BaVAsO6 (P-31c)

This crystal was built from BaVAsO6 (P312) by rearranging the V and As atoms into a pattern of space group P-31c.

HSE06: hybrid DFT (VASP), gave the structure
r2SCAN: meta-GGA DFT (VASP), relaxed for itself
LDA+U: local-orbital DFT (SIESTA; U = 2.5 eV on V 3d), at the HSE06 geometry

Computing times, on virtual CPUs of a shared Intel Xeon server
Method | k-points | One run
HSE06 (VASP) | 4×4×2 | not given
r2SCAN (VASP) | 5×5×2 | not given
LDA+U (SIESTA) | 5×5×2 | 1.9 min on 4 CPUs
MS0 (VASP) | 5×5×2 | not given
B1WC (VASP) | 3×3×1 | not given
One run is the wall time to compute the 18-atom cell from scratch, at fixed geometry with those k-points, plus any analysis of its bands, orbitals and charges, which differs between methods. Semilocal runs correct the energies, forces and stresses of HSE06 (VASP) for a coarse k-mesh, and a single run's time leaves them out.

The HSE06 k-mesh is coarse, which can put its gap about 0.05 eV off.

The crystal is trigonal (P-31c). Its primitive cell in extended XYZ format, in Å:
18
Lattice="4.9724 0 0 -2.4862 4.3062 0 0 0 11.4813" pbc="T T T"
O 1.973 0.038 3.915
O -0.513 4.3 9.656
O 3.967 1.714 3.915
O -0.968 1.735 9.656
O 1.519 2.602 3.915
O 1.481 2.624 9.656
O 3.454 2.602 1.826
O -1.481 2.624 7.566
O 2.999 0.038 1.826
O 0.513 4.3 7.566
O 1.006 1.714 1.826
O 0.968 1.735 7.566
V 0 2.886 2.87
V 2.486 1.451 8.611
As 0 2.886 8.611
As 2.486 1.451 2.87
Ba 0 0.016 0
Ba 0 0.016 5.741

Property | Method and value
Band gap (eV) | HSE06 gives 2.99, r2SCAN gives 1.81, LDA+U gives 1.69
Formation energy (eV/atom) | HSE06 gives −2.218, r2SCAN gives −2.360
Volume per atom (Å³) | HSE06 gives 13.66, r2SCAN gives 13.76
Harmonic-mean electron mass (m_e) | r2SCAN gives 1.173

In HSE06 the gap is direct in this ordered cell; the valence edge is mainly O p; the conduction edge is mainly V d. mBJ in the program VASP has no result, as it failed a test of convergence.

At 0 K, the machine-learned potential PET-MAD-S 1.6+D3(BJ) finds a vibration that is very soft or unstable. In HSE06 another ordering, of space group P-31m, lies 20 meV/atom lower.